Relaxed structures: Ni4Au2Si7

Films of Ni4Au2Si7 with (001) faces were cut to different thicknesses. Each has the bulk's composition, and bare surfaces. The in-plane lattice was held at the bulk's, and all atoms relaxed.

Ni4Au2Si7 (C2/m), relaxed in r2SCAN:
{"group": "C2/m", "cell": {"a": 12.77, "b": 3.754, "c": 7.949, "beta": 110.04}, "sites": [["Au", "4i", 0.1934, 0.5, 0.0929], ["Ni", "4i", 0.006, 0.5, 0.1684], ["Ni", "4i", 0.1552, 0, 0.5883], ["Si", "2a", 0, 0, 0], ["Si", "4i", 0.0052, 0, 0.3354], ["Si", "4i", 0.1531, 0.5, 0.7582], ["Si", "4i", 0.1658, 0.5, 0.4248]]}

Ni4Au2Si7 (C2/m), relaxed in PBEsol:
{"group": "C2/m", "cell": {"a": 12.722, "b": 3.747, "c": 7.94, "beta": 109.96}, "sites": [["Au", "4i", 0.1936, 0.5, 0.0933], ["Ni", "4i", 0.0054, 0.5, 0.1675], ["Ni", "4i", 0.1555, 0, 0.588], ["Si", "2a", 0, 0, 0], ["Si", "4i", 0.0047, 0, 0.3351], ["Si", "4i", 0.1552, 0.5, 0.7598], ["Si", "4i", 0.1651, 0.5, 0.4228]]}

The (001) surface of Ni4Au2Si7 (C2/m), 7.5 Å film, relaxed in r2SCAN:
13
Lattice="3.7547 0 0 -1.8774 6.3841 0 0 0 19.3104" pbc="T T F"
Si 1.877 3.741 6.612
Ni 1.877 6.073 6.67
Si 0 2.031 6.922
Si 1.877 0.195 7.756
Ni 1.877 2.394 8.425
Au 1.877 4.95 9.047
Si 0 2.719 9.655
Au 1.877 0.488 10.263
Ni 1.877 3.044 10.885
Si 1.877 5.243 11.555
Si 0 3.407 12.388
Ni 0 5.749 12.64
Si 1.877 1.697 12.698

The (001) surface of Ni4Au2Si7 (C2/m), 7.5 Å film, relaxed in PBEsol:
13
Lattice="3.7471 0 0 -1.8735 6.3605 0 0 0 19.3104" pbc="T T F"
Si 1.874 3.742 6.625
Ni 1.874 6.05 6.662
Si 0 2.013 6.933
Si 1.874 0.163 7.773
Ni 1.874 2.378 8.427
Au 1.874 4.937 9.042
Si 0 2.709 9.655
Au 1.874 0.481 10.268
Ni 1.874 3.04 10.883
Si 1.874 5.255 11.538
Si 0 3.405 12.378
Ni 0 5.728 12.648
Si 1.874 1.676 12.686

The (001) surface of Ni4Au2Si7 (C2/m), 14.9 Å film, relaxed in r2SCAN:
26
Lattice="3.7547 0 0 -1.8774 6.3841 0 0 0 26.7733" pbc="T T F"
Si 1.877 3.717 6.618
Ni 1.877 6.08 6.644
Si 0 2.035 6.938
Si 1.877 0.18 7.736
Ni 1.877 2.361 8.467
Au 1.877 4.932 8.981
Si 0 2.603 9.663
Au 1.877 0.482 10.283
Ni 1.877 3.06 10.958
Si 1.877 5.317 11.434
Si 0 3.552 12.182
Ni 0 5.823 12.684
Si 1.877 1.743 12.861
Si 0 0.029 13.913
Ni 0 2.334 14.089
Si 0 4.605 14.591
Si 1.877 2.84 15.339
Ni 1.877 5.097 15.815
Au 0 1.291 16.49
Si 0 5.554 17.11
Au 1.877 3.225 17.792
Ni 1.877 5.795 18.306
Si 0 1.593 19.038
Si 0 6.122 19.835
Ni 1.877 2.077 20.129
Si 1.877 4.44 20.155

The (001) surface of Ni4Au2Si7 (C2/m), 14.9 Å film, relaxed in PBEsol:
26
Lattice="3.7471 0 0 -1.8735 6.3605 0 0 0 26.7733" pbc="T T F"
Si 1.874 3.725 6.629
Ni 1.874 6.06 6.648
Si 0 2.022 6.945
Si 1.874 0.157 7.762
Ni 1.874 2.355 8.466
Au 1.874 4.93 8.987
Si 0 2.619 9.649
Au 1.874 0.489 10.299
Ni 1.874 3.067 10.943
Si 1.874 5.326 11.432
Si 0 3.547 12.178
Ni 0 5.808 12.695
Si 1.874 1.744 12.834
Si 0 0.022 13.939
Ni 0 2.319 14.078
Si 0 4.58 14.595
Si 1.874 2.8 15.341
Ni 1.874 5.059 15.83
Au 0 1.278 16.474
Si 0 5.508 17.124
Au 1.874 3.197 17.786
Ni 1.874 5.771 18.308
Si 0 1.609 19.011
Si 0 6.105 19.828
Ni 1.874 2.066 20.125
Si 1.874 4.402 20.144

The (001) surface of Ni4Au2Si7 (C2/m), 22.4 Å film, relaxed in r2SCAN:
39
Lattice="3.7547 0 0 -1.8774 6.3841 0 0 0 34.2362" pbc="T T F"
Si 1.877 3.718 6.614
Ni 1.877 6.083 6.643
Si 0 2.037 6.933
Si 1.877 0.181 7.745
Ni 1.877 2.364 8.462
Au 1.877 4.946 8.979
Si 0 2.638 9.651
Au 1.877 0.492 10.301
Ni 1.877 3.081 10.937
Si 1.877 5.324 11.441
Si 0 3.555 12.161
Ni 0 5.819 12.708
Si 1.877 1.75 12.826
Si 0 0.02 13.927
Ni 0 2.331 14.06
Si 0 4.59 14.599
Si 1.877 2.825 15.314
Ni 1.877 5.063 15.852
Au 0 1.265 16.433
Si 0 5.438 17.118
Au 1.877 3.226 17.803
Ni 1.877 5.813 18.384
Si 0 1.667 18.922
Si 0 6.285 19.637
Ni 1.877 2.16 20.177
Si 1.877 4.472 20.309
Si 0 2.741 21.41
Ni 0 5.057 21.528
Si 1.877 0.937 22.076
Si 1.877 5.552 22.795
Ni 0 1.411 23.299
Au 0 4 23.935
Si 1.877 1.853 24.586
Au 1.877 5.93 25.257
Ni 0 2.128 25.774
Si 0 4.311 26.491
Si 1.877 2.454 27.303
Si 0 0.774 27.622
Ni 1.877 4.793 27.593

The (001) surface of Ni4Au2Si7 (C2/m), 22.4 Å film, relaxed in PBEsol:
39
Lattice="3.7471 0 0 -1.8735 6.3605 0 0 0 34.2362" pbc="T T F"
Si 1.874 3.727 6.624
Ni 1.874 6.062 6.647
Si 0 2.024 6.941
Si 1.874 0.159 7.769
Ni 1.874 2.358 8.459
Au 1.874 4.941 8.985
Si 0 2.65 9.637
Au 1.874 0.497 10.313
Ni 1.874 3.085 10.926
Si 1.874 5.334 11.437
Si 0 3.553 12.159
Ni 0 5.807 12.716
Si 1.874 1.752 12.806
Si 0 0.019 13.947
Ni 0 2.322 14.055
Si 0 4.572 14.603
Si 1.874 2.796 15.325
Ni 1.874 5.039 15.861
Au 0 1.266 16.429
Si 0 5.418 17.118
Au 1.874 3.209 17.807
Ni 1.874 5.796 18.375
Si 0 1.679 18.911
Si 0 6.264 19.633
Ni 1.874 2.154 20.181
Si 1.874 4.456 20.289
Si 0 2.723 21.43
Ni 0 5.029 21.52
Si 1.874 0.923 22.077
Si 1.874 5.502 22.799
Ni 0 1.39 23.31
Au 0 3.978 23.923
Si 1.874 1.825 24.599
Au 1.874 5.894 25.251
Ni 0 2.117 25.777
Si 0 4.316 26.467
Si 1.874 2.451 27.296
Si 0 0.748 27.612
Ni 1.874 4.773 27.589
